Relaxed structures: MnRh2Al

In MnRh2Al, every Mn atom was replaced by Li, Cu or Hf. Each began in the structure of MnRh2Al, and the atoms and the lattice relaxed within its symmetry.

MnRh2Al (Fm-3m), spin-polarized, relaxed in LDA (our DFT code):
{"group": "Fm-3m", "cell": {"a": 5.904}, "sites": [["Al", "4b", 0, 0, 0.5], ["Mn", "4a", 0, 0, 0], ["Rh", "8c", 0.25, 0.25, 0.25]]}

MnRh2Al (Fm-3m), spin-polarized, relaxed in OFR2 (VASP):
{"group": "Fm-3m", "cell": {"a": 5.969}, "sites": [["Al", "4b", 0, 0, 0.5], ["Mn", "4a", 0, 0, 0], ["Rh", "8c", 0.25, 0.25, 0.25]]}

MnRh2Al (Fm-3m), spin-polarized, relaxed in LAK (VASP):
{"group": "Fm-3m", "cell": {"a": 6.099}, "sites": [["Al", "4b", 0, 0, 0.5], ["Mn", "4a", 0, 0, 0], ["Rh", "8c", 0.25, 0.25, 0.25]]}

MnRh2Al (Fm-3m), spin-polarized, relaxed in HSE06 (our DFT code):
{"group": "Fm-3m", "cell": {"a": 6.032}, "sites": [["Al", "4b", 0, 0, 0.5], ["Mn", "4a", 0, 0, 0], ["Rh", "8c", 0.25, 0.25, 0.25]]}

MnRh2Al (Fm-3m), spin-polarized, relaxed in optB88-vdW (SIESTA):
{"group": "Fm-3m", "cell": {"a": 6.045}, "sites": [["Al", "4b", 0, 0, 0.5], ["Mn", "4a", 0, 0, 0], ["Rh", "8c", 0.25, 0.25, 0.25]]}

LiRh2Al (Fm-3m), relaxed in r2SCAN (our DFT code):
{"group": "Fm-3m", "cell": {"a": 5.87}, "sites": [["Al", "4b", 0, 0, 0.5], ["Li", "4a", 0, 0, 0], ["Rh", "8c", 0.25, 0.25, 0.25]]}

LiRh2Al (Fm-3m), relaxed in PBEsol (VASP):
{"group": "Fm-3m", "cell": {"a": 5.853}, "sites": [["Al", "4b", 0, 0, 0.5], ["Li", "4a", 0, 0, 0], ["Rh", "8c", 0.25, 0.25, 0.25]]}

LiRh2Al (Fm-3m), relaxed in LDA (our DFT code):
{"group": "Fm-3m", "cell": {"a": 5.795}, "sites": [["Al", "4b", 0, 0, 0.5], ["Li", "4a", 0, 0, 0], ["Rh", "8c", 0.25, 0.25, 0.25]]}

LiRh2Al (Fm-3m), relaxed in OFR2 (VASP):
{"group": "Fm-3m", "cell": {"a": 5.857}, "sites": [["Al", "4b", 0, 0, 0.5], ["Li", "4a", 0, 0, 0], ["Rh", "8c", 0.25, 0.25, 0.25]]}

LiRh2Al (Fm-3m), relaxed in LAK (VASP):
{"group": "Fm-3m", "cell": {"a": 5.946}, "sites": [["Al", "4b", 0, 0, 0.5], ["Li", "4a", 0, 0, 0], ["Rh", "8c", 0.25, 0.25, 0.25]]}

LiRh2Al (Fm-3m), relaxed in HSE06 (our DFT code):
{"group": "Fm-3m", "cell": {"a": 5.851}, "sites": [["Al", "4b", 0, 0, 0.5], ["Li", "4a", 0, 0, 0], ["Rh", "8c", 0.25, 0.25, 0.25]]}

CuRh2Al (Fm-3m), relaxed in OFR2 (VASP):
{"group": "Fm-3m", "cell": {"a": 5.903}, "sites": [["Al", "4b", 0, 0, 0.5], ["Cu", "4a", 0, 0, 0], ["Rh", "8c", 0.25, 0.25, 0.25]]}

CuRh2Al (Fm-3m), relaxed in LAK (VASP):
{"group": "Fm-3m", "cell": {"a": 6.003}, "sites": [["Al", "4b", 0, 0, 0.5], ["Cu", "4a", 0, 0, 0], ["Rh", "8c", 0.25, 0.25, 0.25]]}

HfRh2Al (Fm-3m), unstable to distortion according to a learned potential, relaxed in r2SCAN (our DFT code):
{"group": "Fm-3m", "cell": {"a": 6.262}, "sites": [["Al", "4b", 0, 0, 0.5], ["Hf", "4a", 0, 0, 0], ["Rh", "8c", 0.25, 0.25, 0.25]]}

HfRh2Al (Fm-3m), unstable to distortion according to a learned potential, relaxed in PBEsol (VASP):
{"group": "Fm-3m", "cell": {"a": 6.229}, "sites": [["Al", "4b", 0, 0, 0.5], ["Hf", "4a", 0, 0, 0], ["Rh", "8c", 0.25, 0.25, 0.25]]}

HfRh2Al (Fm-3m), unstable to distortion according to a learned potential, relaxed in LDA (our DFT code):
{"group": "Fm-3m", "cell": {"a": 6.187}, "sites": [["Al", "4b", 0, 0, 0.5], ["Hf", "4a", 0, 0, 0], ["Rh", "8c", 0.25, 0.25, 0.25]]}

HfRh2Al (Fm-3m), unstable to distortion according to a learned potential, relaxed in OFR2 (VASP):
{"group": "Fm-3m", "cell": {"a": 6.232}, "sites": [["Al", "4b", 0, 0, 0.5], ["Hf", "4a", 0, 0, 0], ["Rh", "8c", 0.25, 0.25, 0.25]]}

HfRh2Al (Fm-3m), unstable to distortion according to a learned potential, relaxed in LAK (VASP):
{"group": "Fm-3m", "cell": {"a": 6.325}, "sites": [["Al", "4b", 0, 0, 0.5], ["Hf", "4a", 0, 0, 0], ["Rh", "8c", 0.25, 0.25, 0.25]]}

HfRh2Al (Fm-3m), unstable to distortion according to a learned potential, relaxed in HSE06 (our DFT code):
{"group": "Fm-3m", "cell": {"a": 6.252}, "sites": [["Al", "4b", 0, 0, 0.5], ["Hf", "4a", 0, 0, 0], ["Rh", "8c", 0.25, 0.25, 0.25]]}

HfRh2Al (Fm-3m), unstable to distortion according to a learned potential, relaxed in optB88-vdW (SIESTA):
{"group": "Fm-3m", "cell": {"a": 6.317}, "sites": [["Al", "4b", 0, 0, 0.5], ["Hf", "4a", 0, 0, 0], ["Rh", "8c", 0.25, 0.25, 0.25]]}

LiRh2Al (Fm-3m), held on the lattice of MnRh2Al, relaxed in r2SCAN (our DFT code):
{"group": "Fm-3m", "cell": {"a": 6.009}, "sites": [["Al", "4b", 0, 0, 0.5], ["Li", "4a", 0, 0, 0], ["Rh", "8c", 0.25, 0.25, 0.25]]}

LiRh2Al (Fm-3m), held on the lattice of MnRh2Al, relaxed in PBEsol (VASP):
{"group": "Fm-3m", "cell": {"a": 5.959}, "sites": [["Al", "4b", 0, 0, 0.5], ["Li", "4a", 0, 0, 0], ["Rh", "8c", 0.25, 0.25, 0.25]]}

LiRh2Al (Fm-3m), held on the lattice of MnRh2Al, relaxed in LDA (our DFT code):
{"group": "Fm-3m", "cell": {"a": 5.905}, "sites": [["Al", "4b", 0, 0, 0.5], ["Li", "4a", 0, 0, 0], ["Rh", "8c", 0.25, 0.25, 0.25]]}

LiRh2Al (Fm-3m), held on the lattice of MnRh2Al, relaxed in OFR2 (VASP):
{"group": "Fm-3m", "cell": {"a": 5.969}, "sites": [["Al", "4b", 0, 0, 0.5], ["Li", "4a", 0, 0, 0], ["Rh", "8c", 0.25, 0.25, 0.25]]}

LiRh2Al (Fm-3m), held on the lattice of MnRh2Al, relaxed in LAK (VASP):
{"group": "Fm-3m", "cell": {"a": 6.099}, "sites": [["Al", "4b", 0, 0, 0.5], ["Li", "4a", 0, 0, 0], ["Rh", "8c", 0.25, 0.25, 0.25]]}

LiRh2Al (Fm-3m), held on the lattice of MnRh2Al, relaxed in HSE06 (our DFT code):
{"group": "Fm-3m", "cell": {"a": 6.032}, "sites": [["Al", "4b", 0, 0, 0.5], ["Li", "4a", 0, 0, 0], ["Rh", "8c", 0.25, 0.25, 0.25]]}
